Relaxed structures: ZrSi2O6

Biaxial strain was applied to ZrSi2O6 in the (010) plane. Positive strain is tensile. Indices refer to the conventional cell of the ordered crystal (C222). The atoms and the rest of the lattice relaxed, so that the only stress is the imposed one.

ZrSi2O6 (C222), +1.5% biaxial strain in the (010) plane, relaxed in PBE (Quantum ESPRESSO):
{"group": "C222", "cell": {"a": 5.29, "b": 9.787, "c": 6.131}, "sites": [["O", "4h", 0, 0.2239, 0.5], ["O", "8l", 0.2036, 0.3833, 0.1923], ["Si", "4k", 0.25, 0.25, 0.3482], ["Zr", "2b", 0, 0.5, 0]]}

ZrSi2O6 (C222), +3% biaxial strain in the (010) plane, relaxed in PBE (Quantum ESPRESSO):
{"group": "C222", "cell": {"a": 5.369, "b": 9.605, "c": 6.222}, "sites": [["O", "4h", 0, 0.2246, 0.5], ["O", "8l", 0.2018, 0.3846, 0.195], ["Si", "4k", 0.25, 0.25, 0.3514], ["Zr", "2b", 0, 0.5, 0]]}

ZrSi2O6 (C222), +4.5% biaxial strain in the (010) plane, relaxed in PBE (Quantum ESPRESSO):
{"group": "C222", "cell": {"a": 5.447, "b": 9.423, "c": 6.312}, "sites": [["O", "4h", 0, 0.2251, 0.5], ["O", "8l", 0.2001, 0.386, 0.1974], ["Si", "4k", 0.25, 0.25, 0.3544], ["Zr", "2b", 0, 0.5, 0]]}

ZrSi2O6 (C222), +4.5% biaxial strain in the (010) plane, other dimensions held, relaxed in PBE (Quantum ESPRESSO):
{"group": "C222", "cell": {"a": 5.447, "b": 9.968, "c": 6.312}, "sites": [["O", "4h", 0, 0.2245, 0.5], ["O", "8l", 0.1897, 0.3801, 0.1946], ["Si", "4k", 0.25, 0.25, 0.3508], ["Zr", "2b", 0, 0.5, 0]]}
